Relaxed structures: TiO

In TiO, a fraction x of the O atoms was replaced by Se. Every composition used one cell of 12 atoms with 6 of these sites, and the atoms and the lattice relaxed.

TiO (P-6m2), relaxed in BEEF-vdW (VASP):
{"group": "P-6m2", "cell": {"a": 2.833, "c": 2.846}, "sites": [["O", "1d", "1/3", "2/3", 0.5], ["Ti", "1a", 0, 0, 0]]}

Ti6SeO5 (P-62m), relaxed in PBEsol (our DFT code):
{"group": "P-62m", "cell": {"a": 5.049, "c": 5.788}, "sites": [["O", "1a", 0, 0, 0], ["O", "2c", "1/3", "2/3", 0], ["O", "2d", "1/3", "2/3", 0.5], ["Se", "1b", 0, 0, 0.5], ["Ti", "6i", 0, 0.6421, 0.2401]]}

Ti6SeO5 (P-62m), relaxed in BEEF-vdW (VASP):
{"group": "P-62m", "cell": {"a": 5.131, "c": 5.895}, "sites": [["O", "1a", 0, 0, 0], ["O", "2c", "1/3", "2/3", 0], ["O", "2d", "1/3", "2/3", 0.5], ["Se", "1b", 0, 0, 0.5], ["Ti", "6i", 0, 0.6424, 0.2403]]}

Ti6SeO5 (P-62m), relaxed in HSE06 (our DFT code):
{"group": "P-62m", "cell": {"a": 5.053, "c": 5.812}, "sites": [["O", "1a", 0, 0, 0], ["O", "2c", "1/3", "2/3", 0], ["O", "2d", "1/3", "2/3", 0.5], ["Se", "1b", 0, 0, 0.5], ["Ti", "6i", 0, 0.6433, 0.2404]]}

Ti2SeO (P-62m), unstable to distortion according to a learned potential, relaxed in PBEsol (our DFT code):
{"group": "P-62m", "cell": {"a": 5.415, "c": 6.314}, "sites": [["O", "1a", 0, 0, 0], ["O", "2d", "1/3", "2/3", 0.5], ["Se", "1b", 0, 0, 0.5], ["Se", "2c", "1/3", "2/3", 0], ["Ti", "6i", 0, 0.6558, 0.2646]]}

Ti2SeO (P-62m), unstable to distortion according to a learned potential, relaxed in BEEF-vdW (VASP):
{"group": "P-62m", "cell": {"a": 5.511, "c": 6.419}, "sites": [["O", "1a", 0, 0, 0], ["O", "2d", "1/3", "2/3", 0.5], ["Se", "1b", 0, 0, 0.5], ["Se", "2c", "1/3", "2/3", 0], ["Ti", "6i", 0, 0.6557, 0.2644]]}

Ti2SeO (P-62m), unstable to distortion according to a learned potential, relaxed in HSE06 (our DFT code):
{"group": "P-62m", "cell": {"a": 5.431, "c": 6.322}, "sites": [["O", "1a", 0, 0, 0], ["O", "2d", "1/3", "2/3", 0.5], ["Se", "1b", 0, 0, 0.5], ["Se", "2c", "1/3", "2/3", 0], ["Ti", "6i", 0, 0.6567, 0.2637]]}

Ti6Se5O (P-62m), relaxed in PBEsol (our DFT code):
{"group": "P-62m", "cell": {"a": 5.711, "c": 6.547}, "sites": [["O", "1a", 0, 0, 0], ["Se", "1b", 0, 0, 0.5], ["Se", "2c", "1/3", "2/3", 0], ["Se", "2d", "1/3", "2/3", 0.5], ["Ti", "6i", 0, 0.6881, 0.2383]]}

Ti6Se5O (P-62m), relaxed in BEEF-vdW (VASP):
{"group": "P-62m", "cell": {"a": 5.815, "c": 6.653}, "sites": [["O", "1a", 0, 0, 0], ["Se", "1b", 0, 0, 0.5], ["Se", "2c", "1/3", "2/3", 0], ["Se", "2d", "1/3", "2/3", 0.5], ["Ti", "6i", 0, 0.6884, 0.2384]]}

Ti6Se5O (P-62m), relaxed in HSE06 (our DFT code):
{"group": "P-62m", "cell": {"a": 5.736, "c": 6.559}, "sites": [["O", "1a", 0, 0, 0], ["Se", "1b", 0, 0, 0.5], ["Se", "2c", "1/3", "2/3", 0], ["Se", "2d", "1/3", "2/3", 0.5], ["Ti", "6i", 0, 0.6892, 0.2384]]}
